Relaxed structures: LiNbO3

In LiNbO3, one Li atom in 14 was replaced by H, Pd or Pt. All runs used one cell of 70 atoms, in which the atoms and the lattice relaxed.

LiNbO3 (R3c), relaxed in SG4 (VASP):
{"group": "R3c", "cell": {"a": 5.135, "c": 13.814}, "sites": [["Li", "6a", 0, 0, 0.0004], ["Nb", "6a", 0, 0, 0.2829], ["O", "18b", 0.0106, 0.3807, 0.052]]}

H substituting for Li in LiNbO3 (R3c), 1 in 14, relaxed in r2SCAN (our DFT code):
70
Lattice="-2.5724 7.4136 -4.656 -7.7259 1.4622 4.6283 5.1566 5.9112 4.6184" pbc="T T T"
O -1.901 5.867 -1.627
O -4.205 7.588 -1.632
O -1.554 8.719 -1.642
Nb -2.556 7.406 -0.751
Li -2.541 4.415 -0.021
Li -5.129 8.867 0.04
Li 0.029 8.869 -0.042
H -0.456 0.742 0.663
O -0.89 1.606 0.736
O -3.536 2.791 0.699
O -0.631 4.338 0.716
O -5.776 4.37 0.697
O -3.463 6.096 0.681
O 1.665 6.094 0.678
O -6.106 7.219 0.66
O -0.972 7.213 0.682
O -8.284 8.799 0.705
O -3.203 8.813 0.689
O 1.956 8.814 0.704
O -0.917 10.541 0.67
O -6.042 10.556 0.68
O 1.534 11.631 0.703
O -3.554 11.672 0.658
Nb -5.117 5.926 1.547
Nb -2.545 10.369 1.547
Nb 0.032 5.891 1.566
Nb -7.698 10.354 1.553
Nb 2.551 10.367 1.588
Nb -2.746 1.455 1.715
Li -5.147 11.8 2.221
Li -0.001 2.939 2.298
Li -5.197 2.992 2.297
Li -7.71 7.407 2.3
Li -2.551 7.382 2.266
Li 2.583 7.409 2.287
Li 0.007 11.811 2.288
O 3.556 5.762 2.942
O -4.205 13.455 2.915
O -4.177 1.307 3.024
O -7.052 2.922 2.965
O -1.912 2.886 3.011
O -4.216 4.615 3.011
O 0.947 4.626 3.026
O -1.557 5.742 3
O -6.713 5.762 2.986
O -4.478 7.329 2.994
O 0.666 7.331 3.003
O -6.778 9.071 3.01
O -1.632 9.06 2.995
O 3.523 9.062 3.016
O -4.138 10.188 2.989
O 1.024 10.177 3.009
O -7.045 11.782 2.987
O -1.917 11.78 3.006
Nb -7.69 4.436 3.858
Nb -2.569 4.435 3.885
Nb 2.628 4.455 3.878
Nb -5.125 8.869 3.876
Nb -0.007 8.85 3.884
Nb -2.681 13.259 3.922
Li -5.115 5.897 4.593
Li 0.008 5.878 4.571
Li -2.546 10.33 4.591
O -6.129 4.243 5.304
O -3.204 5.857 5.307
O 1.944 5.855 5.34
O -0.9 7.58 5.316
O -3.549 8.698 5.296
O -3.49 12.015 5.3
Nb -2.563 7.39 6.213

H substituting for Li in LiNbO3 (R3c), 1 in 14, relaxed in SG4 (VASP):
70
Lattice="-2.5707 7.4107 -4.6311 -7.7249 1.4602 4.6035 5.1547 5.9073 4.5903" pbc="T T T"
O -1.912 5.861 -1.623
O -4.2 7.597 -1.629
O -1.543 8.705 -1.638
Nb -2.557 7.405 -0.736
Li -2.542 4.417 -0.017
Li -5.126 8.862 0.044
Li 0.03 8.865 -0.04
H -0.457 0.735 0.648
O -6.114 7.204 0.647
O -3.561 11.654 0.647
O -0.895 1.608 0.725
O -3.542 2.784 0.688
O -0.621 4.331 0.708
O -5.764 4.367 0.69
O -3.468 6.103 0.671
O 1.661 6.103 0.667
O -0.979 7.199 0.671
O -8.273 8.792 0.696
O -3.189 8.806 0.682
O 1.968 8.807 0.692
O -0.921 10.55 0.656
O -6.048 10.56 0.667
O 1.53 11.617 0.689
Nb -5.115 5.924 1.55
Nb -2.544 10.366 1.55
Nb 0.032 5.889 1.569
Nb -7.696 10.349 1.555
Nb 2.552 10.362 1.589
Nb -2.737 1.459 1.713
Li -5.144 11.795 2.212
Li 0.001 2.936 2.289
Li -5.197 2.988 2.289
Li -7.708 7.404 2.292
Li -2.552 7.378 2.258
Li 2.584 7.402 2.275
Li 0.008 11.805 2.275
O -7.068 2.92 2.949
O 3.565 5.744 2.92
O -4.198 13.463 2.893
O -4.172 1.291 3.005
O -1.922 2.884 2.987
O -4.212 4.622 2.987
O 0.949 4.633 3.004
O -6.705 5.749 2.964
O -1.552 5.727 2.977
O -4.49 7.324 2.972
O 0.655 7.324 2.98
O -6.772 9.076 2.987
O -1.628 9.065 2.971
O 3.524 9.068 2.993
O -4.13 10.171 2.965
O 1.03 10.161 2.985
O -7.055 11.771 2.965
O -1.926 11.769 2.981
Nb -7.69 4.439 3.848
Nb -2.571 4.433 3.874
Nb 2.624 4.45 3.867
Nb -0.008 8.846 3.874
Nb -5.124 8.866 3.865
Nb -2.676 13.252 3.909
Li -5.113 5.894 4.573
Li 0.008 5.875 4.551
Li -2.547 10.322 4.567
O -6.138 4.231 5.269
O 1.959 5.849 5.302
O -3.19 5.851 5.271
O -0.905 7.586 5.282
O -3.558 8.681 5.26
O -3.496 12.014 5.266
Nb -2.561 7.386 6.193

H substituting for Li in LiNbO3 (R3c), 1 in 14, relaxed in r2SCAN+rVV10 (our DFT code):
70
Lattice="-2.5606 7.3792 -4.6397 -7.6929 1.4542 4.6114 5.1351 5.8837 4.601" pbc="T T T"
O -1.88 5.834 -1.619
O -4.198 7.542 -1.625
O -1.547 8.692 -1.634
Nb -2.546 7.373 -0.744
Li -2.53 4.397 -0.026
Li -5.105 8.826 0.03
Li 0.03 8.829 -0.047
H -0.449 0.712 0.649
O -0.879 1.581 0.731
O -3.515 2.791 0.694
O -5.763 4.347 0.695
O -0.642 4.309 0.716
O -3.44 6.059 0.681
O 1.668 6.059 0.674
O -6.08 7.2 0.659
O -0.964 7.191 0.68
O -8.273 8.756 0.702
O -3.2 8.769 0.689
O 1.935 8.773 0.699
O -6.01 10.495 0.675
O -0.899 10.486 0.67
O -3.535 11.628 0.653
O 1.542 11.6 0.697
Nb -5.096 5.9 1.545
Nb -7.665 10.305 1.55
Nb -2.531 10.323 1.545
Nb 0.033 5.862 1.564
Nb 2.545 10.322 1.582
Nb -2.728 1.451 1.709
Li -5.125 11.744 2.207
Li 0.003 2.925 2.287
Li -5.172 2.975 2.283
Li -2.541 7.348 2.255
Li -7.677 7.37 2.286
Li 2.572 7.376 2.27
Li 0.008 11.757 2.274
O 3.538 5.749 2.932
O -4.199 13.381 2.907
O -4.164 1.312 3.014
O -7.01 2.901 2.961
O -1.889 2.869 2.999
O -4.207 4.583 2.998
O 0.935 4.595 3.016
O -6.688 5.743 2.977
O -1.555 5.726 2.989
O -4.447 7.293 2.984
O 0.677 7.292 2.993
O -6.758 9.017 2.997
O -1.634 9.008 2.985
O 3.498 9.01 3.006
O 1.017 10.142 2.995
O -4.123 10.152 2.977
O -7.001 11.721 2.978
O -1.896 11.723 2.994
Nb -7.659 4.413 3.847
Nb -2.559 4.415 3.873
Nb 2.618 4.434 3.867
Nb -5.103 8.829 3.864
Nb -0.006 8.81 3.871
Nb -2.668 13.202 3.907
Li -5.094 5.869 4.57
Li 0.01 5.852 4.551
Li -2.534 10.283 4.569
O -6.101 4.238 5.286
O -3.202 5.825 5.287
O 1.923 5.821 5.321
O -0.886 7.534 5.297
O -3.531 8.67 5.276
O -3.464 11.947 5.282
Nb -2.55 7.356 6.195

Pd substituting for Li in LiNbO3 (R3c), 1 in 14, spin-polarized, relaxed in r2SCAN (our DFT code):
{"group": "R3", "cell": {"a": 13.664, "c": 13.928}, "sites": [["Li", "3a", 0, 0, 0.4999], ["Li", "9b", 0.0464, 0.8095, 0.6662], ["Li", "9b", 0.0513, 0.8124, 0.1674], ["Li", "9b", 0.141, 0.4268, 0.0018], ["Li", "9b", 0.1418, 0.4265, 0.499], ["Nb", "3a", 0, 0, 0.2812], ["Nb", "3a", 0, 0, 0.7804], ["Nb", "9b", 0.0454, 0.806, 0.9487], ["Nb", "9b", 0.0486, 0.8112, 0.4479], ["Nb", "9b", 0.1413, 0.4246, 0.7849], ["Nb", "9b", 0.1434, 0.4297, 0.2823], ["O", "9b", 0.0083, 0.3202, 0.721], ["O", "9b", 0.0145, 0.6804, 0.5522], ["O", "9b", 0.0304, 0.1333, 0.7171], ["O", "9b", 0.0343, 0.4795, 0.5535], ["O", "9b", 0.0448, 0.4567, 0.8882], ["O", "9b", 0.0552, 0.1332, 0.3853], ["O", "9b", 0.0637, 0.1754, 0.0578], ["O", "9b", 0.0646, 0.4911, 0.219], ["O", "9b", 0.1248, 0.7499, 0.0502], ["O", "9b", 0.1345, 0.1019, 0.8795], ["O", "9b", 0.1402, 0.0787, 0.2184], ["O", "9b", 0.1522, 0.7525, 0.7177], ["O", "9b", 0.1523, 0.7802, 0.3856], ["O", "9b", 0.16, 0.11, 0.5517], ["Pd", "3a", 0, 0, 0.0025]]}

Pd substituting for Li in LiNbO3 (R3c), 1 in 14, spin-polarized, relaxed in PBEsol (our DFT code):
{"group": "R3", "cell": {"a": 13.636, "c": 13.873}, "sites": [["Li", "3a", 0, 0, 0.5004], ["Li", "9b", 0.0463, 0.8092, 0.6665], ["Li", "9b", 0.0508, 0.8119, 0.1682], ["Li", "9b", 0.1409, 0.426, 0.4989], ["Li", "9b", 0.1411, 0.4267, 0.0025], ["Nb", "3a", 0, 0, 0.2824], ["Nb", "3a", 0, 0, 0.781], ["Nb", "9b", 0.0449, 0.8067, 0.9498], ["Nb", "9b", 0.0482, 0.8106, 0.4489], ["Nb", "9b", 0.1418, 0.4251, 0.7861], ["Nb", "9b", 0.1432, 0.4296, 0.2831], ["O", "9b", 0.0091, 0.3205, 0.7206], ["O", "9b", 0.0155, 0.6811, 0.5522], ["O", "9b", 0.03, 0.1332, 0.7162], ["O", "9b", 0.0343, 0.48, 0.5533], ["O", "9b", 0.0452, 0.4563, 0.8877], ["O", "9b", 0.0558, 0.1328, 0.3852], ["O", "9b", 0.0628, 0.1732, 0.0573], ["O", "9b", 0.065, 0.4914, 0.2184], ["O", "9b", 0.1238, 0.7502, 0.0501], ["O", "9b", 0.135, 0.1014, 0.8781], ["O", "9b", 0.1405, 0.0785, 0.2187], ["O", "9b", 0.152, 0.752, 0.7178], ["O", "9b", 0.1527, 0.781, 0.3852], ["O", "9b", 0.1608, 0.1106, 0.5514], ["Pd", "3a", 0, 0, 0.9981]]}

Pd substituting for Li in LiNbO3 (R3c), 1 in 14, spin-polarized, relaxed in r2SCAN+rVV10 (our DFT code):
{"group": "R3", "cell": {"a": 13.607, "c": 13.882}, "sites": [["Li", "3a", 0, 0, 0.5003], ["Li", "9b", 0.0474, 0.2399, 0.6648], ["Li", "9b", 0.0485, 0.2402, 0.1677], ["Li", "9b", 0.1428, 0.7132, 0.0005], ["Li", "9b", 0.1456, 0.7179, 0.4991], ["Nb", "3a", 0, 0, 0.2194], ["Nb", "3a", 0, 0, 0.7187], ["Nb", "9b", 0.047, 0.2369, 0.3842], ["Nb", "9b", 0.0501, 0.2423, 0.8814], ["Nb", "9b", 0.1394, 0.712, 0.7178], ["Nb", "9b", 0.1445, 0.7153, 0.2186], ["O", "9b", 0.0001, 0.6534, 0.7812], ["O", "9b", 0.0204, 0.3464, 0.9457], ["O", "9b", 0.0337, 0.8987, 0.1207], ["O", "9b", 0.0396, 0.5541, 0.9478], ["O", "9b", 0.0418, 0.5827, 0.2834], ["O", "9b", 0.0494, 0.8905, 0.4484], ["O", "9b", 0.061, 0.9202, 0.7818], ["O", "9b", 0.0654, 0.5807, 0.6157], ["O", "9b", 0.1244, 0.3787, 0.4451], ["O", "9b", 0.1332, 0.0543, 0.6148], ["O", "9b", 0.1342, 0.0313, 0.283], ["O", "9b", 0.1456, 0.3683, 0.7799], ["O", "9b", 0.1573, 0.3969, 0.1143], ["O", "9b", 0.1751, 0.064, 0.9421], ["Pd", "3a", 0, 0, 0.9972]]}

Pt substituting for Li in LiNbO3 (R3c), 1 in 14, spin-polarized, relaxed in r2SCAN (our DFT code):
{"group": "R3", "cell": {"a": 13.656, "c": 13.944}, "sites": [["Li", "3a", 0, 0, 0.4997], ["Li", "9b", 0.0459, 0.8091, 0.6659], ["Li", "9b", 0.0516, 0.8123, 0.1683], ["Li", "9b", 0.1409, 0.4266, 0.0025], ["Li", "9b", 0.141, 0.4256, 0.498], ["Nb", "3a", 0, 0, 0.2813], ["Nb", "3a", 0, 0, 0.78], ["Nb", "9b", 0.0442, 0.8062, 0.9491], ["Nb", "9b", 0.0483, 0.8108, 0.4477], ["Nb", "9b", 0.1414, 0.4237, 0.786], ["Nb", "9b", 0.1432, 0.4299, 0.2822], ["O", "9b", 0.0086, 0.3202, 0.7211], ["O", "9b", 0.0147, 0.6803, 0.5526], ["O", "9b", 0.0308, 0.1334, 0.7162], ["O", "9b", 0.0352, 0.4802, 0.5538], ["O", "9b", 0.0451, 0.4564, 0.8882], ["O", "9b", 0.0553, 0.1332, 0.3854], ["O", "9b", 0.0628, 0.1741, 0.0585], ["O", "9b", 0.0645, 0.491, 0.2186], ["O", "9b", 0.1247, 0.7505, 0.0504], ["O", "9b", 0.1368, 0.102, 0.8772], ["O", "9b", 0.1406, 0.0794, 0.219], ["O", "9b", 0.1513, 0.7525, 0.718], ["O", "9b", 0.1521, 0.7804, 0.3852], ["O", "9b", 0.1603, 0.11, 0.5516], ["Pt", "3a", 0, 0, 0.0022]]}

Pt substituting for Li in LiNbO3 (R3c), 1 in 14, spin-polarized, relaxed in PBEsol (our DFT code):
{"group": "R3", "cell": {"a": 13.626, "c": 13.891}, "sites": [["Li", "3a", 0, 0, 0.5], ["Li", "9b", 0.0459, 0.8086, 0.666], ["Li", "9b", 0.0508, 0.8116, 0.1692], ["Li", "9b", 0.1399, 0.4249, 0.4979], ["Li", "9b", 0.1412, 0.4266, 0.0034], ["Nb", "3a", 0, 0, 0.2828], ["Nb", "3a", 0, 0, 0.7803], ["Nb", "9b", 0.0436, 0.8074, 0.9504], ["Nb", "9b", 0.0479, 0.81, 0.4487], ["Nb", "9b", 0.1416, 0.424, 0.7876], ["Nb", "9b", 0.143, 0.43, 0.283], ["O", "9b", 0.0093, 0.3205, 0.7207], ["O", "9b", 0.0162, 0.6812, 0.5526], ["O", "9b", 0.0306, 0.1333, 0.7151], ["O", "9b", 0.0355, 0.4808, 0.5538], ["O", "9b", 0.0455, 0.4561, 0.8878], ["O", "9b", 0.0561, 0.1329, 0.3853], ["O", "9b", 0.0616, 0.1717, 0.0581], ["O", "9b", 0.0648, 0.4913, 0.2179], ["O", "9b", 0.1235, 0.7508, 0.0503], ["O", "9b", 0.1374, 0.1013, 0.8754], ["O", "9b", 0.1408, 0.0791, 0.2194], ["O", "9b", 0.1515, 0.7519, 0.7182], ["O", "9b", 0.1526, 0.7811, 0.3847], ["O", "9b", 0.1612, 0.1108, 0.5511], ["Pt", "3a", 0, 0, 0.9973]]}

Pt substituting for Li in LiNbO3 (R3c), 1 in 14, spin-polarized, relaxed in r2SCAN+rVV10 (our DFT code):
{"group": "R3", "cell": {"a": 13.599, "c": 13.897}, "sites": [["Li", "3a", 0, 0, 0.4995], ["Li", "9b", 0.046, 0.8091, 0.6656], ["Li", "9b", 0.0517, 0.8121, 0.1685], ["Li", "9b", 0.1408, 0.4265, 0.0026], ["Li", "9b", 0.1409, 0.4256, 0.4979], ["Nb", "3a", 0, 0, 0.2816], ["Nb", "3a", 0, 0, 0.7803], ["Nb", "9b", 0.044, 0.8066, 0.9493], ["Nb", "9b", 0.0483, 0.8107, 0.4478], ["Nb", "9b", 0.1412, 0.4233, 0.7865], ["Nb", "9b", 0.1434, 0.4302, 0.2823], ["O", "9b", 0.0078, 0.3204, 0.7211], ["O", "9b", 0.014, 0.68, 0.5525], ["O", "9b", 0.0317, 0.1342, 0.716], ["O", "9b", 0.036, 0.4797, 0.5537], ["O", "9b", 0.0457, 0.4573, 0.8884], ["O", "9b", 0.0545, 0.1332, 0.3853], ["O", "9b", 0.0633, 0.4905, 0.2185], ["O", "9b", 0.0638, 0.1746, 0.0587], ["O", "9b", 0.1255, 0.751, 0.0501], ["O", "9b", 0.137, 0.1013, 0.8767], ["O", "9b", 0.1412, 0.0804, 0.2189], ["O", "9b", 0.1505, 0.7527, 0.7179], ["O", "9b", 0.1521, 0.7794, 0.385], ["O", "9b", 0.1592, 0.1096, 0.5513], ["Pt", "3a", 0, 0, 0.005]]}
